Relaxed structures: In4HgTe3

In In4HgTe3, one Te atom in 12 (site 2 of 3) was replaced by As or Bi. All runs used one cell of 32 atoms, in which the atoms and the lattice relaxed.

As substituting for Te (site 2 of 3) in In4HgTe3 (P2/c), 1 in 12, relaxed in r2SCAN:
32
Lattice="5.1471 0 7.0928 -2.4673 8.7782 7.0913 -2.4673 -8.7782 7.0913" pbc="T T T"
Hg -0.601 1.124 1.762
In 0.608 -1.054 3.538
Te -1.85 -5.466 5.318
Hg -1.85 -1.266 5.318
Te 1.939 1.14 5.329
Te -1.85 3.275 5.318
In -0.615 5.539 7.021
In 3.295 -1.039 7.099
In -0.615 1.086 7.106
In -0.465 -3.498 7.241
As 0.723 -5.523 8.865
Te -3.073 -3.284 8.862
Te 0.723 -1.179 8.865
Te 0.723 3.321 8.865
In -1.677 -5.512 10.512
In 1.911 -3.498 10.489
In -1.849 -1.039 10.631
In 2.061 1.086 10.623
In -1.818 3.261 10.589
In 2.061 5.539 10.708
Te -0.49 -3.284 12.399
Hg -4.318 -0.963 12.41
Te -0.492 1.14 12.401
Te -0.531 5.495 12.422
In 0.797 -5.518 14.232
In 0.838 -1.054 14.192
In -2.971 1.203 14.291
In 0.656 3.266 14.309
Te -1.744 -1.119 15.956
Hg 2.047 1.124 15.967
Te 2.052 5.494 15.959
In -0.518 1.203 17.621

As substituting for Te (site 2 of 3) in In4HgTe3 (P2/c), 1 in 12, relaxed in PBEsol:
32
Lattice="5.0895 0 6.9774 -2.4426 8.6384 6.978 -2.4426 -8.6384 6.978" pbc="T T T"
Hg -0.585 1.099 1.729
In 0.592 -1.024 3.489
Te -1.832 -5.413 5.234
Hg -1.832 -1.267 5.234
Te 1.907 1.12 5.246
Te -1.832 3.223 5.234
In -0.61 5.458 6.893
In 3.266 -1.013 6.973
In -0.645 1.026 6.986
In -0.486 -3.406 7.092
As 0.713 -5.426 8.722
Te -3.056 -3.222 8.729
Te 0.713 -1.135 8.722
Te 0.713 3.253 8.722
Te -3.051 5.417 8.716
In -1.673 -5.424 10.336
In 1.911 -3.406 10.353
In -1.802 3.205 10.411
In -1.84 -1.013 10.472
In 2.071 1.026 10.458
In 2.036 5.458 10.551
Te -0.496 -3.228 12.209
Hg -4.275 -0.922 12.212
Te -0.481 1.12 12.198
Te -0.521 5.411 12.214
In 0.785 -5.433 14.012
In 0.834 -1.024 13.955
In -2.942 1.171 14.068
In 0.656 3.214 14.087
Te -1.73 -1.117 15.7
Hg 2.011 1.099 15.715
In -0.517 1.171 17.333

Bi substituting for Te (site 2 of 3) in In4HgTe3 (P2/c), 1 in 12, relaxed in r2SCAN:
32
Lattice="5.1221 0 7.164 -2.4824 8.8156 7.1817 -2.4824 -8.8156 7.1817" pbc="T T T"
Hg -0.607 1.138 1.776
In 0.608 -1.033 3.551
Te -1.862 -5.532 5.386
Hg -1.862 -1.215 5.386
Te 1.914 1.142 5.416
Te -1.862 3.317 5.386
In -0.617 5.575 7.137
In -0.579 -3.348 7.185
In 3.245 -1.085 7.161
In -0.641 1.054 7.185
Bi 0.699 -5.574 8.968
Te 0.699 -1.136 8.968
Te 0.699 3.316 8.968
Te -3.078 5.519 8.975
In -1.854 3.278 10.724
In -1.81 -5.478 10.785
In 1.978 -3.348 10.752
In -1.847 -1.085 10.776
In 2.04 1.054 10.752
In 2.016 5.575 10.799
Te -0.515 1.142 12.521
Te -0.561 5.529 12.513
Te -0.523 -3.287 12.605
Hg -4.344 -1.077 12.568
In -3.081 1.057 14.325
In 0.727 3.338 14.333
In 0.77 -5.537 14.394
In 0.79 -1.033 14.385
Te 1.994 -3.296 16.143
Te -1.783 -1.163 16.15
Hg 2.005 1.138 16.16
In -0.485 1.057 17.975

Bi substituting for Te (site 2 of 3) in In4HgTe3 (P2/c), 1 in 12, relaxed in PBEsol:
32
Lattice="5.0533 0 7.063 -2.4563 8.6701 7.0857 -2.4563 -8.6701 7.0857" pbc="T T T"
Hg -0.588 1.124 1.751
In 0.59 -1 3.513
Te -1.842 -5.447 5.314
Hg -1.842 -1.176 5.314
Te 1.879 1.12 5.344
Te -1.842 3.248 5.314
In -0.615 5.475 7.037
In -0.586 -3.273 7.067
In 3.225 -1.045 7.061
In -0.666 1.015 7.096
Bi 0.684 -5.481 8.846
Te 0.684 -1.116 8.846
Te 0.684 3.251 8.846
Te -3.052 5.438 8.863
In -1.814 -5.402 10.622
In 1.955 -3.273 10.624
In -1.856 -1.045 10.631
In 2.035 1.015 10.596
In -1.839 3.224 10.579
In 1.984 5.475 10.654
Te -0.51 1.12 12.348
Te -0.558 5.443 12.345
Te -0.53 -3.227 12.432
Hg -4.299 -1.073 12.4
In -3.061 1.017 14.134
In 0.751 -5.446 14.198
In 0.779 -1 14.178
In 0.726 3.268 14.155
Te 1.964 -3.232 15.915
Te -1.772 -1.139 15.931
Hg 1.957 1.124 15.941
In -0.483 1.017 17.729
